Relaxed structures: Cu2HgSiSeTe3

The Si and Cu atoms of Cu2HgSiSeTe3 were arranged in different patterns on the sites that they share. All patterns used one cell of 16 atoms with 6 of these sites, and the atoms and the lattice relaxed.

Cu2HgSiSeTe3 (Cm), Cm order with 67% unlike pairs, relaxed in r2SCAN (VASP):
{"group": "Cm", "cell": {"a": 8.561, "b": 8.587, "c": 7.162, "beta": 126.03}, "sites": [["Cu", "4b", 0.0035, 0.2369, 0.9995], ["Hg", "2a", 0.0008, 0.5, 0.5079], ["Se", "2a", 0.4051, 0.5, 0.7707], ["Si", "2a", 0.4968, 0.5, 0.5238], ["Te", "2a", 0.3658, 0, 0.789], ["Te", "4b", 0.3705, 0.2733, 0.2407]]}

Cu2HgSiSeTe3 (Cm), Cm order with 67% unlike pairs, relaxed in PBEsol (GPAW):
{"group": "Cm", "cell": {"a": 8.491, "b": 8.511, "c": 7.111, "beta": 125.98}, "sites": [["Cu", "4b", 0.0033, 0.2372, 0.9991], ["Hg", "2a", 0.0044, 0.5, 0.5117], ["Se", "2a", 0.4038, 0.5, 0.7736], ["Si", "2a", 0.4958, 0.5, 0.5219], ["Te", "2a", 0.3677, 0, 0.7906], ["Te", "4b", 0.3691, 0.2711, 0.2379]]}

Cu2HgSiSeTe3 (P1), relaxed in r2SCAN (VASP):
16
Lattice="-4.2007 -4.7821 -3.5288 4.2559 -4.8241 -3.5411 0.0146 -5.0084 6.8341" pbc="T T T"
Hg 0.059 -8.431 -3.523
Si -2.196 -4.793 -3.53
Cu 2.223 -4.811 -3.532
Te -1.916 -4.861 -0.99
Te 1.964 -4.908 -0.963
Se 0.104 -8.435 -0.796
Se 0.069 -1.128 -0.678
Cu 0.069 -10.769 -0.206
Cu -1.998 -7.294 -0.109
Si 2.04 -7.318 -0.119
Cu 0.034 -3.462 -0.088
Te -0.018 -10.802 2.347
Te 2.32 -7.386 2.421
Te -2.257 -7.391 2.461
Te -0.053 -3.495 2.465
Hg 0.039 -6.132 3.429

Cu2HgSiSeTe3 (P1), relaxed in PBEsol (GPAW):
16
Lattice="-4.162 -4.7524 -3.5051 4.2154 -4.7926 -3.5178 0.0133 -4.9709 6.7809" pbc="T T T"
Hg 0.058 -8.369 -3.492
Si -2.173 -4.758 -3.506
Cu 2.206 -4.782 -3.512
Te 1.943 -4.858 -0.97
Te -1.897 -4.836 -0.968
Se 0.074 -8.392 -0.802
Se 0.04 -1.134 -0.681
Cu 0.063 -10.702 -0.209
Si 2.023 -7.264 -0.122
Cu -1.976 -7.247 -0.115
Cu 0.03 -3.444 -0.088
Te 0.004 -10.729 2.318
Te -2.239 -7.323 2.427
Te 2.298 -7.341 2.416
Te -0.03 -3.471 2.439
Hg 0.038 -6.082 3.41

Cu2HgSiSeTe3 (Cc), relaxed in PBEsol (GPAW):
{"group": "Cc", "cell": {"a": 11.748, "b": 8.311, "c": 8.62, "beta": 90.14}, "sites": [["Cu", "4a", 0.2459, 0.0162, 0.5014], ["Cu", "4a", 0.4884, 0.2641, 0.7363], ["Hg", "4a", 0.4876, 0.2888, 0.2535], ["Se", "4a", 0.3634, 0.2551, 0.5159], ["Si", "4a", 0.2512, 0.4902, 0.499], ["Te", "4a", 0.1214, 0.4868, 0.2478], ["Te", "4a", 0.1412, 0.0272, 0.2492], ["Te", "4a", 0.3651, 0.2448, 0.9775]]}

Cu2HgSiSeTe3 (Cm), Cm order with 50% unlike pairs, relaxed in r2SCAN (VASP):
{"group": "Cm", "cell": {"a": 11.931, "b": 8.563, "c": 8.437, "beta": 90.16}, "sites": [["Cu", "2a", 0.2359, 0.5, 0.7222], ["Cu", "2a", 0.2372, 0, 0.2478], ["Cu", "4b", 0.011, 0.2386, 0.9986], ["Hg", "2a", 0.2456, 0, 0.7862], ["Hg", "2a", 0.2558, 0.5, 0.2188], ["Se", "2a", 0.1033, 0.5, 0.5023], ["Se", "2a", 0.1135, 0, 0.0277], ["Si", "4b", 0.4908, 0.2379, 0.5019], ["Te", "2a", 0.1111, 0, 0.4922], ["Te", "2a", 0.1132, 0.5, 0.9671], ["Te", "4b", 0.3754, 0.2722, 0.7519], ["Te", "4b", 0.3792, 0.2256, 0.246]]}

Cu2HgSiSeTe3 (Cm), Cm order with 50% unlike pairs, relaxed in PBEsol (GPAW):
{"group": "Cm", "cell": {"a": 11.718, "b": 8.561, "c": 8.362, "beta": 90.03}, "sites": [["Cu", "2a", 0.2371, 0.5, 0.7232], ["Cu", "2a", 0.2396, 0, 0.2453], ["Cu", "4b", 0.0114, 0.2386, 0.9992], ["Hg", "2a", 0.2449, 0, 0.7767], ["Hg", "2a", 0.2511, 0.5, 0.2304], ["Se", "2a", 0.1052, 0.5, 0.5035], ["Se", "2a", 0.114, 0, 0.025], ["Si", "4b", 0.4916, 0.2391, 0.5018], ["Te", "2a", 0.1114, 0, 0.4884], ["Te", "2a", 0.1127, 0.5, 0.9689], ["Te", "4b", 0.3748, 0.2727, 0.7555], ["Te", "4b", 0.3783, 0.2271, 0.2432]]}
